Relaxed structures: In2Ga3P5

One point defect at a time was put into In2Ga3P5: Ga vacancy (site 2 of 2); Ga-on-In antisite. The perfect cell has 30 atoms. Its lattice was held, and the atoms relaxed.

In2Ga3P5 (C2), relaxed in r2SCAN+D4:
{"group": "C2", "cell": {"a": 12.498, "b": 5.615, "c": 8.846, "beta": 134.73}, "sites": [["Ga", "2a", 0, 0.398, 0], ["Ga", "4c", 0.1046, 0.9001, 0.8075], ["In", "4c", 0.2001, 0.3999, 0.6041], ["P", "2b", 0, 0.6844, 0.5], ["P", "4c", 0.0845, 0.1498, 0.281], ["P", "4c", 0.1935, 0.634, 0.0838]]}

A neutral Ga vacancy (site 2 of 2) in In2Ga3P5 (C2), 30-atom cell, relaxed in r2SCAN:
29
Lattice="6.2568 0 6.2954 -6.2828 0 6.3214 6.2698 -8.4544 -0.013" pbc="T T T"
P 4.387 -6.377 0.552
P 0.687 -0.835 1.79
In 4.993 -7.851 2.575
P 3.128 -3.8 3.148
In 7.473 -5.161 3.85
In 1.26 -2.168 3.898
P -0.706 -3.677 4.503
P 5.522 -6.592 4.735
Ga 10.003 -7.906 5.11
Ga 3.754 -5.074 5.063
Ga -2.54 -2.257 5.093
P 1.87 -6.377 5.744
P 8.149 -3.591 5.762
P 1.868 -0.684 5.894
Ga -0.013 -5.042 6.308
Ga 6.257 -2.236 6.295
P -1.894 -0.684 6.722
P 4.365 -3.591 6.829
Ga 2.511 -7.906 7.481
Ga 8.759 -5.074 7.527
Ga 2.514 -2.257 7.524
P 6.992 -6.592 7.856
P 0.68 -3.677 8.114
In 5.041 -5.161 8.741
In -1.286 -2.168 8.719
P 3.115 -6.689 9.456
P 3.115 -1.045 9.456
In 7.52 -7.851 10.016
P -0.713 -0.835 10.827

A neutral Ga vacancy (site 2 of 2) in In2Ga3P5 (C2), 30-atom cell, relaxed in PBEsol:
29
Lattice="6.2396 0 6.2738 -6.262 0 6.2963 6.2508 -8.4233 -0.0112" pbc="T T T"
P 4.376 -6.36 0.569
P 0.698 -0.833 1.791
In 5.001 -7.814 2.598
P 3.12 -3.799 3.137
In 7.445 -5.145 3.845
In 1.272 -2.157 3.9
P -0.699 -3.662 4.478
P 5.548 -6.617 4.808
Ga 3.767 -5.075 5.045
Ga 9.958 -7.882 5.106
Ga -2.52 -2.232 5.083
P 1.864 -6.36 5.704
P 8.133 -3.574 5.745
P 1.8 -0.633 5.895
Ga -0.011 -5.023 6.285
Ga 6.24 -2.227 6.274
P -1.823 -0.633 6.676
P 4.346 -3.574 6.803
Ga 2.522 -7.882 7.442
Ga 8.712 -5.075 7.502
Ga 2.498 -2.232 7.487
P 6.932 -6.617 7.74
P 0.676 -3.662 8.092
In 5.034 -5.145 8.702
In -1.295 -2.157 8.67
P 3.109 -6.664 9.422
P 3.109 -1.026 9.422
In 7.478 -7.814 9.95
P -0.721 -0.833 10.779

A neutral Ga vacancy (site 2 of 2) in In2Ga3P5 (C2), 30-atom cell, relaxed in r2SCAN+D4:
29
Lattice="6.2373 0 6.2726 -6.2602 0 6.2956 6.2488 -8.423 -0.0115" pbc="T T T"
P 4.374 -6.354 0.556
P 0.69 -0.832 1.783
In 4.983 -7.821 2.574
P 3.119 -3.787 3.136
In 7.447 -5.145 3.842
In 1.259 -2.156 3.889
P -0.701 -3.666 4.482
P 5.511 -6.582 4.742
Ga 3.747 -5.059 5.044
Ga 9.965 -7.878 5.098
Ga -2.526 -2.247 5.073
P 1.864 -6.354 5.717
P 8.125 -3.576 5.743
P 1.844 -0.666 5.883
Ga -0.011 -5.024 6.284
Ga 6.237 -2.228 6.273
P -1.867 -0.666 6.685
P 4.35 -3.576 6.802
Ga 2.51 -7.878 7.447
Ga 8.727 -5.059 7.501
Ga 2.503 -2.247 7.495
P 6.963 -6.582 7.803
P 0.678 -3.666 8.086
In 5.027 -5.145 8.703
In -1.282 -2.156 8.679
P 3.107 -6.667 9.42
P 3.107 -1.04 9.42
In 7.492 -7.821 9.972
P -0.713 -0.832 10.785

A neutral Ga-on-In antisite in In2Ga3P5 (C2), 30-atom cell, relaxed in r2SCAN:
30
Lattice="6.2568 0 6.2954 -6.2828 0 6.3214 6.2698 -8.4544 -0.013" pbc="T T T"
P 4.408 -6.467 0.634
P 0.59 -0.774 1.815
Ga 4.993 -7.897 2.485
P 3.108 -3.84 3.141
In 7.516 -5.086 3.802
In 1.236 -2.243 3.809
P 5.52 -6.558 4.408
P -0.723 -3.683 4.562
Ga 10.035 -7.894 5.106
Ga 3.74 -5.097 5.052
Ga -2.526 -2.233 5.076
P 1.888 -6.4 5.775
P 8.162 -3.567 5.762
P 1.889 -0.755 5.771
Ga 6.231 -7.882 6.258
Ga -0.01 -5.078 6.346
Ga 6.254 -2.225 6.317
P 4.364 -3.593 6.808
P -1.944 -0.755 6.851
Ga 2.468 -7.888 7.549
Ga 8.794 -5.088 7.506
Ga 2.535 -2.238 7.515
P 6.945 -6.477 8.032
P 0.708 -3.645 8.094
In 4.973 -5.071 8.797
In -1.295 -2.255 8.809
P 3.227 -0.957 9.41
P 3.122 -6.669 9.487
In 7.558 -7.888 10.072
P -0.697 -0.843 10.839

A neutral Ga-on-In antisite in In2Ga3P5 (C2), 30-atom cell, relaxed in PBEsol:
30
Lattice="6.2396 0 6.2738 -6.262 0 6.2963 6.2508 -8.4233 -0.0112" pbc="T T T"
P 4.395 -6.443 0.633
P 0.589 -0.772 1.81
Ga 4.977 -7.867 2.478
P 3.098 -3.824 3.13
In 7.494 -5.067 3.79
In 1.234 -2.234 3.795
P 5.506 -6.533 4.393
P -0.718 -3.669 4.543
Ga 3.732 -5.078 5.035
Ga 10.008 -7.864 5.09
Ga -2.517 -2.225 5.056
P 8.139 -3.555 5.741
P 1.884 -0.752 5.749
P 1.884 -6.378 5.752
Ga 6.214 -7.854 6.237
Ga -0.008 -5.061 6.322
Ga 6.238 -2.219 6.296
P 4.353 -3.58 6.785
P -1.936 -0.753 6.827
Ga 2.462 -7.86 7.521
Ga 8.77 -5.068 7.479
Ga 2.528 -2.23 7.487
P 6.925 -6.453 8.006
P 0.706 -3.632 8.065
In 4.959 -5.051 8.766
In -1.289 -2.247 8.776
P 3.219 -0.953 9.376
P 3.115 -6.643 9.453
In 7.538 -7.859 10.036
P -0.69 -0.84 10.797

A neutral Ga-on-In antisite in In2Ga3P5 (C2), 30-atom cell, relaxed in r2SCAN+D4:
30
Lattice="6.2373 0 6.2726 -6.2602 0 6.2956 6.2488 -8.423 -0.0115" pbc="T T T"
P 4.393 -6.442 0.633
P 0.588 -0.77 1.809
Ga 4.976 -7.868 2.476
P 3.098 -3.827 3.13
In 7.491 -5.067 3.79
In 1.233 -2.234 3.794
P 5.502 -6.534 4.392
P -0.72 -3.669 4.545
Ga 3.73 -5.078 5.034
Ga 10.004 -7.865 5.09
Ga -2.516 -2.224 5.055
P 8.136 -3.552 5.742
P 1.884 -0.751 5.75
P 1.883 -6.376 5.753
Ga 6.211 -7.854 6.234
Ga -0.008 -5.06 6.322
Ga 6.235 -2.218 6.294
P 4.351 -3.579 6.781
P -1.936 -0.752 6.824
Ga 2.461 -7.859 7.52
Ga 8.767 -5.069 7.478
Ga 2.528 -2.23 7.486
P 6.923 -6.452 8.001
P 0.708 -3.631 8.063
In 4.957 -5.051 8.764
In -1.289 -2.247 8.775
P 3.219 -0.955 9.373
P 3.113 -6.646 9.452
In 7.535 -7.858 10.034
P -0.692 -0.839 10.797
